Relaxed structures: ZnAl2Se4

One point defect at a time was put into ZnAl2Se4: Zn vacancy; Al vacancy (site 1 of 2). The perfect cell has 35 atoms. Its lattice was held, and the atoms relaxed.

A neutral Zn vacancy in ZnAl2Se4 (I-4), 35-atom cell, spin-polarized, relaxed in PBE (VASP):
{"group": "I-4", "cell": {"a": 12.586, "c": 10.983}, "sites": [["Al", "2b", 0, 0, 0.5], ["Al", "2d", 0, 0.5, 0.75], ["Al", "8g", 0.1004, 0.6995, 0.9965], ["Al", "8g", 0.1013, 0.199, 0.2481], ["Se", "8g", 0.0451, 0.3536, 0.1307], ["Se", "8g", 0.0487, 0.8496, 0.8754], ["Se", "8g", 0.052, 0.3447, 0.6341], ["Se", "8g", 0.0526, 0.8552, 0.3669], ["Se", "8g", 0.244, 0.7531, 0.1315], ["Zn", "8g", 0.1016, 0.7012, 0.4992]]}

A neutral Al vacancy (site 1 of 2) in ZnAl2Se4 (I-4), 35-atom cell, spin-polarized, relaxed in PBE (VASP):
{"group": "I-4", "cell": {"a": 12.586, "c": 10.983}, "sites": [["Al", "2d", 0, 0.5, 0.75], ["Al", "8g", 0.0948, 0.2021, 0.2505], ["Al", "8g", 0.1004, 0.7008, 0.9981], ["Se", "8g", 0.0439, 0.3549, 0.1292], ["Se", "8g", 0.0486, 0.8468, 0.8666], ["Se", "8g", 0.0544, 0.8561, 0.3699], ["Se", "8g", 0.0548, 0.3459, 0.633], ["Se", "8g", 0.2449, 0.7513, 0.1333], ["Zn", "2a", 0, 0, 0], ["Zn", "8g", 0.098, 0.7022, 0.497]]}
